Relaxed structures: Cr2GaSe4

One point defect at a time was put into Cr2GaSe4: Ga-on-Se antisite; Ar interstitial. The perfect cell has 28 atoms. Its lattice was held, and the atoms relaxed.

Cr2GaSe4 (Fd-3m), spin-polarized, relaxed in r2SCAN:
{"group": "Fd-3m", "origin": 2, "cell": {"a": 10.649}, "sites": [["Cr", "16c", 0, 0, 0], ["Ga", "8b", 0.125, 0.125, 0.625], ["Se", "32e", 0.0092, 0.0092, 0.2408]]}

A neutral Ga-on-Se antisite in Cr2GaSe4 (Fd-3m), 28-atom cell, spin-polarized, relaxed in r2SCAN:
28
Lattice="5.3244 0 5.3244 5.3244 0 -5.3244 0 10.6488 0" pbc="T T T"
Se 4.096 1.233 -4.085
Cr 4.008 9.352 -3.9
Se 6.81 1.395 -1.422
Cr 3.964 6.635 -1.36
Cr 6.647 3.968 -1.341
Se 4.07 4.055 -1.254
Se 6.493 6.497 -1.279
Se 4.006 9.211 -1.319
Cr 1.425 9.352 -1.317
Se 1.24 1.233 -1.228
Ga 5.373 0.02 0.049
Ga 0.015 5.367 0.015
Se 6.545 4.068 1.221
Se 4.045 6.497 1.169
Se 1.186 9.389 1.186
Cr 1.336 1.304 1.336
Cr 3.983 3.968 1.323
Cr 6.614 6.641 1.29
Se 1.429 3.874 1.429
Se 9.189 6.802 1.391
Se 6.772 9.215 1.447
Se 3.903 1.395 1.486
Ga 7.97 2.647 2.645
Ga 2.648 7.959 2.648
Se 3.89 4.012 3.89
Se 6.715 6.802 3.865
Cr 4.035 1.448 4.035
Ga 4.054 9.421 4.054

A neutral Ga-on-Se antisite in Cr2GaSe4 (Fd-3m), 28-atom cell, spin-polarized, relaxed in PBEsol:
28
Lattice="5.2662 0 5.2662 5.2662 0 -5.2662 0 10.5324 0" pbc="T T T"
Cr 3.956 9.234 -3.861
Se 6.729 1.416 -1.436
Cr 6.568 3.937 -1.329
Cr 3.934 6.566 -1.332
Se 3.932 9.084 -1.334
Cr 1.405 9.234 -1.31
Se 4.056 4.058 -1.21
Se 6.422 6.427 -1.246
Ga 5.313 0.01 0.047
Ga 0.001 5.307 0.001
Se 9.332 1.179 1.183
Se 6.446 4.06 1.18
Se 4.02 6.427 1.156
Se 1.157 9.294 1.157
Cr 1.313 1.279 1.313
Cr 3.937 3.937 1.302
Cr 6.541 6.576 1.275
Se 1.427 3.803 1.427
Se 9.062 6.734 1.417
Se 3.831 1.416 1.463
Se 6.717 9.092 1.451
Ga 7.888 2.615 2.622
Ga 2.663 7.934 2.663
Se 3.816 3.927 3.816
Se 6.684 6.734 3.796
Cr 3.967 1.396 3.967
Se 6.449 1.179 4.066
Ga 4.087 9.331 4.087

A neutral Ar interstitial in Cr2GaSe4 (Fd-3m), 28-atom cell, spin-polarized, relaxed in r2SCAN:
29
Lattice="5.3244 0 5.3244 5.3244 0 -5.3244 0 10.6488 0" pbc="T T T"
Ga 6.977 9.015 -1.774
Se 6.807 1.469 -1.53
Cr 6.702 3.987 -1.454
Cr 3.955 6.54 -1.492
Se 3.836 9.15 -1.521
Se 4.123 4.013 -1.388
Se 6.361 6.51 -1.365
Ga 5.383 10.551 -0.142
Ga 0.089 5.291 -0.021
Se 4.075 6.424 0.892
Se 6.591 4.04 1.094
Se 1.209 9.444 1.121
Cr 1.368 1.321 1.232
Se 9.434 1.28 1.171
Cr 4.055 3.953 1.164
Cr 6.572 6.575 1.155
Cr 9.325 9.368 1.248
Se 3.936 1.389 1.348
Se 1.517 3.857 1.341
Se 9.213 6.739 1.34
Se 6.741 9.145 1.395
Ga 7.985 2.649 2.559
Ar 3.84 6.907 3.637
Se 3.963 3.895 3.779
Se 6.804 6.693 3.773
Cr 4.048 1.44 3.935
Cr 6.64 9.297 3.911
Se 6.598 1.233 3.99
Se 4.114 9.692 4.073

A neutral Ar interstitial in Cr2GaSe4 (Fd-3m), 28-atom cell, spin-polarized, relaxed in PBEsol:
29
Lattice="5.2662 0 5.2662 5.2662 0 -5.2662 0 10.5324 0" pbc="T T T"
Ga 6.907 8.901 -1.756
Se 6.743 1.416 -1.519
Cr 3.908 6.473 -1.481
Se 3.833 9.033 -1.548
Cr 6.62 3.91 -1.427
Se 6.286 6.382 -1.35
Se 4.099 3.986 -1.33
Ga 5.251 10.498 -0.075
Ga 0.091 5.245 -0.017
Se 4.029 6.374 0.884
Se 9.358 1.236 1.138
Se 6.485 4.019 1.068
Cr 6.502 6.515 1.134
Se 1.208 9.342 1.054
Cr 1.344 1.297 1.229
Cr 3.992 3.935 1.178
Cr 9.249 9.254 1.203
Se 9.084 6.693 1.34
Se 6.71 9.038 1.339
Se 3.841 1.43 1.39
Se 1.506 3.787 1.357
Ga 7.899 2.621 2.541
Ar 3.789 6.823 3.609
Se 3.886 3.837 3.731
Se 6.743 6.655 3.692
Cr 6.602 9.202 3.829
Cr 4.001 1.42 3.905
Se 6.506 1.198 3.977
Se 4.122 9.582 4.007
